Relaxed structures: Ag2HgI4

In Ag2HgI4, every Hg atom was replaced by Mg, Zn or Cd. Each began in the structure of Ag2HgI4, and the atoms and the lattice relaxed within its symmetry.

Ag2HgI4 (P-42m), relaxed in WC (GPAW):
{"group": "P-42m", "cell": {"a": 6.37, "c": 6.301}, "sites": [["Ag", "2e", 0, 0.5, 0], ["Hg", "1b", 0.5, 0.5, 0.5], ["I", "4n", 0.2327, 0.2327, 0.7372]]}

Ag2HgI4 (P-42m), relaxed in TM (VASP):
{"group": "P-42m", "cell": {"a": 6.355, "c": 6.299}, "sites": [["Ag", "2e", 0, 0.5, 0], ["Hg", "1b", 0.5, 0.5, 0.5], ["I", "4n", 0.2308, 0.2308, 0.7335]]}

Ag2HgI4 (P-42m), relaxed in r2SCAN+D3(BJ)-ATM (our DFT code):
{"group": "P-42m", "cell": {"a": 6.417, "c": 6.34}, "sites": [["Ag", "2e", 0, 0.5, 0], ["Hg", "1b", 0.5, 0.5, 0.5], ["I", "4n", 0.2342, 0.2342, 0.7349]]}

Ag2HgI4 (P-42m), relaxed in optB88-vdW (CP2K):
{"group": "P-42m", "cell": {"a": 6.498, "c": 6.44}, "sites": [["Ag", "2e", 0, 0.5, 0], ["Hg", "1b", 0.5, 0.5, 0.5], ["I", "4n", 0.2288, 0.2288, 0.7313]]}

Ag2MgI4 (P-42m), relaxed in PBEsol (VASP):
{"group": "P-42m", "cell": {"a": 6.41, "c": 6.078}, "sites": [["Ag", "2e", 0, 0.5, 0], ["I", "4n", 0.2401, 0.2401, 0.7319], ["Mg", "1b", 0.5, 0.5, 0.5]]}

Ag2MgI4 (P-42m), relaxed in WC (GPAW):
{"group": "P-42m", "cell": {"a": 6.436, "c": 6.071}, "sites": [["Ag", "2e", 0, 0.5, 0], ["I", "4n", 0.2401, 0.2401, 0.7303], ["Mg", "1b", 0.5, 0.5, 0.5]]}

Ag2MgI4 (P-42m), relaxed in TM (VASP):
{"group": "P-42m", "cell": {"a": 6.428, "c": 6.067}, "sites": [["Ag", "2e", 0, 0.5, 0], ["I", "4n", 0.2397, 0.2397, 0.7269], ["Mg", "1b", 0.5, 0.5, 0.5]]}

Ag2ZnI4 (P-42m), relaxed in PBEsol (VASP):
{"group": "P-42m", "cell": {"a": 6.34, "c": 5.992}, "sites": [["Ag", "2e", 0, 0.5, 0], ["I", "4n", 0.2491, 0.2491, 0.7239], ["Zn", "1b", 0.5, 0.5, 0.5]]}

Ag2ZnI4 (P-42m), relaxed in WC (GPAW):
{"group": "P-42m", "cell": {"a": 6.367, "c": 5.996}, "sites": [["Ag", "2e", 0, 0.5, 0], ["I", "4n", 0.2495, 0.2495, 0.7227], ["Zn", "1b", 0.5, 0.5, 0.5]]}

Ag2ZnI4 (P-42m), relaxed in TM (VASP):
{"group": "P-42m", "cell": {"a": 6.356, "c": 5.999}, "sites": [["Ag", "2e", 0, 0.5, 0], ["I", "4n", 0.2481, 0.2481, 0.7196], ["Zn", "1b", 0.5, 0.5, 0.5]]}

Ag2ZnI4 (P-42m), relaxed in optB88-vdW (CP2K):
{"group": "P-42m", "cell": {"a": 6.455, "c": 6.204}, "sites": [["Ag", "2e", 0, 0.5, 0], ["I", "4n", 0.2461, 0.2461, 0.7173], ["Zn", "1b", 0.5, 0.5, 0.5]]}

Ag2CdI4 (P-42m), relaxed in PBEsol (VASP):
{"group": "P-42m", "cell": {"a": 6.375, "c": 6.221}, "sites": [["Ag", "2e", 0, 0.5, 0], ["Cd", "1b", 0.5, 0.5, 0.5], ["I", "4n", 0.2357, 0.2357, 0.7364]]}

Ag2CdI4 (P-42m), relaxed in WC (GPAW):
{"group": "P-42m", "cell": {"a": 6.399, "c": 6.218}, "sites": [["Ag", "2e", 0, 0.5, 0], ["Cd", "1b", 0.5, 0.5, 0.5], ["I", "4n", 0.2361, 0.2361, 0.7347]]}

Ag2CdI4 (P-42m), relaxed in TM (VASP):
{"group": "P-42m", "cell": {"a": 6.39, "c": 6.222}, "sites": [["Ag", "2e", 0, 0.5, 0], ["Cd", "1b", 0.5, 0.5, 0.5], ["I", "4n", 0.2333, 0.2333, 0.7318]]}

Ag2CdI4 (P-42m), relaxed in r2SCAN+D3(BJ)-ATM (our DFT code):
{"group": "P-42m", "cell": {"a": 6.44, "c": 6.294}, "sites": [["Ag", "2e", 0, 0.5, 0], ["Cd", "1b", 0.5, 0.5, 0.5], ["I", "4n", 0.2366, 0.2366, 0.7334]]}

Ag2CdI4 (P-42m), relaxed in optB88-vdW (CP2K):
{"group": "P-42m", "cell": {"a": 6.494, "c": 6.425}, "sites": [["Ag", "2e", 0, 0.5, 0], ["Cd", "1b", 0.5, 0.5, 0.5], ["I", "4n", 0.2327, 0.2327, 0.7292]]}
